Relaxed structures: CaNiCuSi2

In CaNiCuSi2, every Cu atom was replaced by Zn, Pd, Ag or Au. Each began in the structure of CaNiCuSi2, and the atoms and the lattice relaxed within its symmetry.

CaNiCuSi2 (I-4m2), relaxed in MS-B86bl (VASP):
{"group": "I-4m2", "cell": {"a": 4.036, "c": 9.67}, "sites": [["Ca", "2a", 0, 0, 0], ["Cu", "2c", 0, 0.5, 0.25], ["Ni", "2d", 0, 0.5, 0.75], ["Si", "4e", 0, 0, 0.3736]]}

CaNiCuSi2 (I-4m2), relaxed in HSE12s (our DFT code):
{"group": "I-4m2", "cell": {"a": 4.058, "c": 9.533}, "sites": [["Ca", "2a", 0, 0, 0], ["Cu", "2c", 0, 0.5, 0.25], ["Ni", "2d", 0, 0.5, 0.75], ["Si", "4e", 0, 0, 0.373]]}

CaNiZnSi2 (I-4m2), relaxed in PBEsol (our DFT code):
{"group": "I-4m2", "cell": {"a": 3.979, "c": 9.995}, "sites": [["Ca", "2a", 0, 0, 0], ["Ni", "2d", 0, 0.5, 0.75], ["Si", "4e", 0, 0, 0.3814], ["Zn", "2c", 0, 0.5, 0.25]]}

CaNiZnSi2 (I-4m2), relaxed in LDA (VASP):
{"group": "I-4m2", "cell": {"a": 3.944, "c": 9.913}, "sites": [["Ca", "2a", 0, 0, 0], ["Ni", "2d", 0, 0.5, 0.75], ["Si", "4e", 0, 0, 0.3812], ["Zn", "2c", 0, 0.5, 0.25]]}

CaNiZnSi2 (I-4m2), relaxed in MS-B86bl (VASP):
{"group": "I-4m2", "cell": {"a": 4.043, "c": 10.026}, "sites": [["Ca", "2a", 0, 0, 0], ["Ni", "2d", 0, 0.5, 0.75], ["Si", "4e", 0, 0, 0.3808], ["Zn", "2c", 0, 0.5, 0.25]]}

CaNiZnSi2 (I-4m2), relaxed in HSE06 (our DFT code):
{"group": "I-4m2", "cell": {"a": 4.016, "c": 10.1}, "sites": [["Ca", "2a", 0, 0, 0], ["Ni", "2d", 0, 0.5, 0.75], ["Si", "4e", 0, 0, 0.3828], ["Zn", "2c", 0, 0.5, 0.25]]}

CaNiZnSi2 (I-4m2), relaxed in HSE12s (our DFT code):
{"group": "I-4m2", "cell": {"a": 4.02, "c": 10.1}, "sites": [["Ca", "2a", 0, 0, 0], ["Ni", "2d", 0, 0.5, 0.75], ["Si", "4e", 0, 0, 0.3831], ["Zn", "2c", 0, 0.5, 0.25]]}

CaNiPdSi2 (I-4m2), relaxed in PBEsol (our DFT code):
{"group": "I-4m2", "cell": {"a": 4.054, "c": 9.75}, "sites": [["Ca", "2a", 0, 0, 0], ["Ni", "2d", 0, 0.5, 0.75], ["Pd", "2c", 0, 0.5, 0.25], ["Si", "4e", 0, 0, 0.3755]]}

CaNiPdSi2 (I-4m2), relaxed in LDA (VASP):
{"group": "I-4m2", "cell": {"a": 4.022, "c": 9.686}, "sites": [["Ca", "2a", 0, 0, 0], ["Ni", "2d", 0, 0.5, 0.75], ["Pd", "2c", 0, 0.5, 0.25], ["Si", "4e", 0, 0, 0.3756]]}

CaNiPdSi2 (I-4m2), relaxed in MS-B86bl (VASP):
{"group": "I-4m2", "cell": {"a": 4.104, "c": 9.776}, "sites": [["Ca", "2a", 0, 0, 0], ["Ni", "2d", 0, 0.5, 0.75], ["Pd", "2c", 0, 0.5, 0.25], ["Si", "4e", 0, 0, 0.3744]]}

CaNiPdSi2 (I-4m2), relaxed in HSE06 (our DFT code):
{"group": "I-4m2", "cell": {"a": 4.099, "c": 9.711}, "sites": [["Ca", "2a", 0, 0, 0], ["Ni", "2d", 0, 0.5, 0.75], ["Pd", "2c", 0, 0.5, 0.25], ["Si", "4e", 0, 0, 0.3744]]}

CaNiPdSi2 (I-4m2), relaxed in HSE12s (our DFT code):
{"group": "I-4m2", "cell": {"a": 4.112, "c": 9.625}, "sites": [["Ca", "2a", 0, 0, 0], ["Ni", "2d", 0, 0.5, 0.75], ["Pd", "2c", 0, 0.5, 0.25], ["Si", "4e", 0, 0, 0.3736]]}

CaNiAgSi2 (I-4m2), relaxed in PBEsol (our DFT code):
{"group": "I-4m2", "cell": {"a": 4.106, "c": 9.9}, "sites": [["Ag", "2c", 0, 0.5, 0.25], ["Ca", "2a", 0, 0, 0], ["Ni", "2d", 0, 0.5, 0.75], ["Si", "4e", 0, 0, 0.3809]]}

CaNiAgSi2 (I-4m2), relaxed in LDA (VASP):
{"group": "I-4m2", "cell": {"a": 4.069, "c": 9.825}, "sites": [["Ag", "2c", 0, 0.5, 0.25], ["Ca", "2a", 0, 0, 0], ["Ni", "2d", 0, 0.5, 0.75], ["Si", "4e", 0, 0, 0.3808]]}

CaNiAgSi2 (I-4m2), relaxed in MS-B86bl (VASP):
{"group": "I-4m2", "cell": {"a": 4.163, "c": 9.921}, "sites": [["Ag", "2c", 0, 0.5, 0.25], ["Ca", "2a", 0, 0, 0], ["Ni", "2d", 0, 0.5, 0.75], ["Si", "4e", 0, 0, 0.3801]]}

CaNiAgSi2 (I-4m2), relaxed in HSE06 (our DFT code):
{"group": "I-4m2", "cell": {"a": 4.174, "c": 9.838}, "sites": [["Ag", "2c", 0, 0.5, 0.25], ["Ca", "2a", 0, 0, 0], ["Ni", "2d", 0, 0.5, 0.75], ["Si", "4e", 0, 0, 0.3805]]}

CaNiAgSi2 (I-4m2), relaxed in HSE12s (our DFT code):
{"group": "I-4m2", "cell": {"a": 4.184, "c": 9.798}, "sites": [["Ag", "2c", 0, 0.5, 0.25], ["Ca", "2a", 0, 0, 0], ["Ni", "2d", 0, 0.5, 0.75], ["Si", "4e", 0, 0, 0.3804]]}

CaNiAuSi2 (I-4m2), relaxed in PBEsol (our DFT code):
{"group": "I-4m2", "cell": {"a": 4.107, "c": 9.878}, "sites": [["Au", "2c", 0, 0.5, 0.25], ["Ca", "2a", 0, 0, 0], ["Ni", "2d", 0, 0.5, 0.75], ["Si", "4e", 0, 0, 0.3803]]}

CaNiAuSi2 (I-4m2), relaxed in LDA (VASP):
{"group": "I-4m2", "cell": {"a": 4.074, "c": 9.818}, "sites": [["Au", "2c", 0, 0.5, 0.25], ["Ca", "2a", 0, 0, 0], ["Ni", "2d", 0, 0.5, 0.75], ["Si", "4e", 0, 0, 0.3805]]}

CaNiAuSi2 (I-4m2), relaxed in MS-B86bl (VASP):
{"group": "I-4m2", "cell": {"a": 4.159, "c": 9.876}, "sites": [["Au", "2c", 0, 0.5, 0.25], ["Ca", "2a", 0, 0, 0], ["Ni", "2d", 0, 0.5, 0.75], ["Si", "4e", 0, 0, 0.379]]}

CaNiAuSi2 (I-4m2), relaxed in HSE06 (our DFT code):
{"group": "I-4m2", "cell": {"a": 4.168, "c": 9.802}, "sites": [["Au", "2c", 0, 0.5, 0.25], ["Ca", "2a", 0, 0, 0], ["Ni", "2d", 0, 0.5, 0.75], ["Si", "4e", 0, 0, 0.3786]]}

CaNiAuSi2 (I-4m2), relaxed in HSE12s (our DFT code):
{"group": "I-4m2", "cell": {"a": 4.175, "c": 9.754}, "sites": [["Au", "2c", 0, 0.5, 0.25], ["Ca", "2a", 0, 0, 0], ["Ni", "2d", 0, 0.5, 0.75], ["Si", "4e", 0, 0, 0.3784]]}

CaNiAgSi2 (I-4m2), held on the lattice of CaNiCuSi2, relaxed in r2SCAN (our DFT code):
{"group": "I-4m2", "cell": {"a": 4.01, "c": 9.675}, "sites": [["Ag", "2c", 0, 0.5, 0.25], ["Ca", "2a", 0, 0, 0], ["Ni", "2d", 0, 0.5, 0.75], ["Si", "4e", 0, 0, 0.3824]]}

CaNiAgSi2 (I-4m2), held on the lattice of CaNiCuSi2, relaxed in PBEsol (our DFT code):
{"group": "I-4m2", "cell": {"a": 3.983, "c": 9.636}, "sites": [["Ag", "2c", 0, 0.5, 0.25], ["Ca", "2a", 0, 0, 0], ["Ni", "2d", 0, 0.5, 0.75], ["Si", "4e", 0, 0, 0.3823]]}

CaNiAgSi2 (I-4m2), held on the lattice of CaNiCuSi2, relaxed in LDA (VASP):
{"group": "I-4m2", "cell": {"a": 3.952, "c": 9.549}, "sites": [["Ag", "2c", 0, 0.5, 0.25], ["Ca", "2a", 0, 0, 0], ["Ni", "2d", 0, 0.5, 0.75], ["Si", "4e", 0, 0, 0.3821]]}

CaNiAgSi2 (I-4m2), held on the lattice of CaNiCuSi2, relaxed in MS-B86bl (VASP):
{"group": "I-4m2", "cell": {"a": 4.036, "c": 9.67}, "sites": [["Ag", "2c", 0, 0.5, 0.25], ["Ca", "2a", 0, 0, 0], ["Ni", "2d", 0, 0.5, 0.75], ["Si", "4e", 0, 0, 0.3815]]}

CaNiAgSi2 (I-4m2), held on the lattice of CaNiCuSi2, relaxed in HSE06 (our DFT code):
{"group": "I-4m2", "cell": {"a": 4.046, "c": 9.592}, "sites": [["Ag", "2c", 0, 0.5, 0.25], ["Ca", "2a", 0, 0, 0], ["Ni", "2d", 0, 0.5, 0.75], ["Si", "4e", 0, 0, 0.3815]]}

CaNiAgSi2 (I-4m2), held on the lattice of CaNiCuSi2, relaxed in HSE12s (our DFT code):
{"group": "I-4m2", "cell": {"a": 4.058, "c": 9.533}, "sites": [["Ag", "2c", 0, 0.5, 0.25], ["Ca", "2a", 0, 0, 0], ["Ni", "2d", 0, 0.5, 0.75], ["Si", "4e", 0, 0, 0.3811]]}
